Crystal record: Ir3Ge (Fm-3m)

Ir3Ge was modelled from Co3Ge (Fm-3m) by replacing Co by Li, then replacing Li by Ir.

Method
The geometry is from PBEsol (VASP, 520 eV cutoff) under symmetry constraints. Single-point runs followed with the hybrid HSE06 (our DFT code) and MN15-L (VASP). Values from the machine-learned potential SevenNet-l3i5 follow a separate relaxation.

Computing times, on virtual CPUs of a shared AMD EPYC server
Method | k-points | One run
PBEsol (VASP) | 10×10×10 | not given
MN15-L (VASP) | 10×10×10 | not given
r2SCAN (our DFT code) | 10×10×10 | 9.5 s on 1 CPU
HSE06 (our DFT code) | 8×8×8 | 21 s on 4 CPUs
RPA@PBEsol (VASP) | n/a | not given
SevenNet-l3i5 | n/a | under 1 s on 1 CPU
One run is the wall time to compute the 4-atom cell from scratch, at fixed geometry with those k-points, plus any analysis of its bands, orbitals and charges, which differs between methods. The RPA's time for a cell covers about twenty starts of its program, on the primitive cell and several k-meshes, which count as one run.

A machine-learned potential finds that this structure, once disturbed, distorts and gains at least 352 meV per atom. The Fermi velocity is from interpolated bands, which at times puts it 10 to 20% too low. HSE06 tends to make a metal's bands too wide and its moments too large, so a GGA is often nearer to measurement. MN15-L is a nonseparable meta-GGA of the Minnesota family, fitted mostly to molecules. The density of states is a broadened average over interpolated bands, and can be 20% or more from the value at the Fermi level itself.

Structure
The crystal is cubic (Fm-3m). Its primitive cell in fractional coordinates:
a, b, c = 4.349, 4.349, 4.349 Å; α, β, γ = 60°, 60°, 60°
Ir 0 0 0
Ir 0.25 0.25 0.25
Ir 0.75 0.75 0.75
Ge 0.5 0.5 0.5

Properties
Property | PBEsol | HSE06 | SevenNet-l3i5 | MN15-L
Formation energy (eV/atom) | 0.367 | n/a | 0.162 | n/a
Volume per atom (Å³) | 14.54 | n/a | 14.83 | n/a
Density of states at E_F (states/eV per atom) | 1.52 | 0.94 | n/a | 1.14
Highest phonon at Γ (cm⁻¹) | 150 | n/a | 72 | n/a
Mean Fermi velocity (10⁵ m/s) | 2.3 | 3.4 | n/a | 2.9

It has no band gap in PBEsol, and the states at the Fermi level are mainly Ir d. It has none in HSE06 either.

Stability
At 0 K, PBEsol finds it unstable, with imaginary vibration at the zone centre (down to 75i cm⁻¹). In PBEsol it is unstable against its elements. The RPA's numerical error is about 5 meV per atom in a crystal with a clear gap and 15 in one without (40 in a magnetic metal), or at times three times that, so it doesn't resolve smaller differences. In RPA@PBEsol (VASP), at the PBEsol geometry and so with some strain energy, this crystal's formation energy from the elements is 0.377 eV/atom.